Relaxed structures: Ga2CS

Biaxial strain was applied to Ga2CS in the (0001) plane. Positive strain is tensile. Indices refer to the conventional cell of the ordered crystal (P3m1). The atoms and the rest of the lattice relaxed, so that the only stress is the imposed one.

Ga2CS (P3m1), +1% biaxial strain in the (0001) plane, relaxed in PBE (GPAW) (doubtful):
{"group": "P3m1", "cell": {"a": 3.571, "c": 6.211}, "sites": [["C", "1a", 0, 0, 0.3821], ["Ga", "1a", 0, 0, 0.0611], ["Ga", "1b", "1/3", "2/3", 0.4381], ["S", "1b", "1/3", "2/3", 0.8687]]}

Ga2CS (P3m1), +2% biaxial strain in the (0001) plane, relaxed in PBE (GPAW) (doubtful):
{"group": "P3m1", "cell": {"a": 3.607, "c": 6.185}, "sites": [["C", "1a", 0, 0, 0.3826], ["Ga", "1a", 0, 0, 0.0602], ["Ga", "1b", "1/3", "2/3", 0.4382], ["S", "1b", "1/3", "2/3", 0.8691]]}

Ga2CS (P3m1), +3% biaxial strain in the (0001) plane, relaxed in PBE (GPAW) (doubtful):
{"group": "P3m1", "cell": {"a": 3.642, "c": 6.157}, "sites": [["C", "1a", 0, 0, 0.3832], ["Ga", "1a", 0, 0, 0.0592], ["Ga", "1b", "1/3", "2/3", 0.4384], ["S", "1b", "1/3", "2/3", 0.8693]]}

Ga2CS (P3m1), +3% biaxial strain in the (0001) plane, other dimensions held, relaxed in PBE (GPAW) (doubtful):
{"group": "P3m1", "cell": {"a": 3.642, "c": 6.238}, "sites": [["C", "1a", 0, 0, 0.3816], ["Ga", "1a", 0, 0, 0.0604], ["Ga", "1b", "1/3", "2/3", 0.4362], ["S", "1b", "1/3", "2/3", 0.8719]]}
